Relaxed structures: Zr2TiPtSe8

In Zr2TiPtSe8 at 2 GPa, every Zr atom was replaced by Mo, Sn or Hf. Each began in the structure of Zr2TiPtSe8, and the atoms and the lattice relaxed at 2 GPa within its symmetry.

Zr2TiPtSe8 (P2/m), at 2 GPa, relaxed in r2SCAN+rVV10 (VASP):
{"group": "P2/m", "cell": {"a": 6.231, "b": 3.688, "c": 11.79, "beta": 91.08}, "sites": [["Pt", "1a", 0, 0, 0], ["Se", "2m", 0.319, 0, 0.8654], ["Se", "2m", 0.32, 0, 0.3645], ["Se", "2n", 0.1466, 0.5, 0.1266], ["Se", "2n", 0.1575, 0.5, 0.6274], ["Ti", "1c", 0, 0, 0.5], ["Zr", "1e", 0.5, 0.5, 0], ["Zr", "1h", 0.5, 0.5, 0.5]]}

Mo2TiPtSe8 (P2/m), at 2 GPa, relaxed in r2SCAN+rVV10 (VASP):
{"group": "P2/m", "cell": {"a": 6.145, "b": 3.469, "c": 11.584, "beta": 90.38}, "sites": [["Mo", "1e", 0.5, 0.5, 0], ["Mo", "1h", 0.5, 0.5, 0.5], ["Pt", "1a", 0, 0, 0], ["Se", "2m", 0.3291, 0, 0.1306], ["Se", "2m", 0.3338, 0, 0.6365], ["Se", "2n", 0.166, 0.5, 0.3674], ["Se", "2n", 0.1684, 0.5, 0.8729], ["Ti", "1c", 0, 0, 0.5]]}

Mo2TiPtSe8 (P2/m), at 2 GPa, relaxed in rev-vdW-DF2 (VASP):
{"group": "P2/m", "cell": {"a": 6.121, "b": 3.456, "c": 11.465, "beta": 90.37}, "sites": [["Mo", "1e", 0.5, 0.5, 0], ["Mo", "1h", 0.5, 0.5, 0.5], ["Pt", "1a", 0, 0, 0], ["Se", "2m", 0.3306, 0, 0.1344], ["Se", "2m", 0.3333, 0, 0.6401], ["Se", "2n", 0.1659, 0.5, 0.3645], ["Se", "2n", 0.1698, 0.5, 0.8687], ["Ti", "1c", 0, 0, 0.5]]}

Sn2TiPtSe8 (P2/m), at 2 GPa, relaxed in r2SCAN+rVV10 (VASP):
{"group": "P2/m", "cell": {"a": 6.532, "b": 3.72, "c": 11.282, "beta": 90.39}, "sites": [["Pt", "1a", 0, 0, 0], ["Se", "2m", 0.3124, 0, 0.1321], ["Se", "2m", 0.3187, 0, 0.6372], ["Se", "2n", 0.1476, 0.5, 0.8772], ["Se", "2n", 0.1507, 0.5, 0.37], ["Sn", "1e", 0.5, 0.5, 0], ["Sn", "1h", 0.5, 0.5, 0.5], ["Ti", "1c", 0, 0, 0.5]]}

Sn2TiPtSe8 (P2/m), at 2 GPa, relaxed in rev-vdW-DF2 (VASP):
{"group": "P2/m", "cell": {"a": 6.616, "b": 3.742, "c": 10.959, "beta": 90.65}, "sites": [["Pt", "1a", 0, 0, 0], ["Se", "2m", 0.3106, 0, 0.137], ["Se", "2m", 0.3115, 0, 0.643], ["Se", "2n", 0.1467, 0.5, 0.8729], ["Se", "2n", 0.1472, 0.5, 0.3665], ["Sn", "1e", 0.5, 0.5, 0], ["Sn", "1h", 0.5, 0.5, 0.5], ["Ti", "1c", 0, 0, 0.5]]}

Hf2TiPtSe8 (P2/m), at 2 GPa, relaxed in r2SCAN+rVV10 (VASP):
{"group": "P2/m", "cell": {"a": 6.22, "b": 3.669, "c": 11.8, "beta": 90.86}, "sites": [["Hf", "1e", 0.5, 0.5, 0], ["Hf", "1h", 0.5, 0.5, 0.5], ["Pt", "1a", 0, 0, 0], ["Se", "2m", 0.3219, 0, 0.8674], ["Se", "2m", 0.3236, 0, 0.3662], ["Se", "2n", 0.1496, 0.5, 0.1256], ["Se", "2n", 0.1597, 0.5, 0.6271], ["Ti", "1c", 0, 0, 0.5]]}

Hf2TiPtSe8 (P2/m), at 2 GPa, relaxed in rev-vdW-DF2 (VASP):
{"group": "P2/m", "cell": {"a": 6.17, "b": 3.66, "c": 11.699, "beta": 90.99}, "sites": [["Hf", "1e", 0.5, 0.5, 0], ["Hf", "1h", 0.5, 0.5, 0.5], ["Pt", "1a", 0, 0, 0], ["Se", "2m", 0.3236, 0, 0.3621], ["Se", "2m", 0.3237, 0, 0.8633], ["Se", "2n", 0.1503, 0.5, 0.1297], ["Se", "2n", 0.1592, 0.5, 0.6298], ["Ti", "1c", 0, 0, 0.5]]}
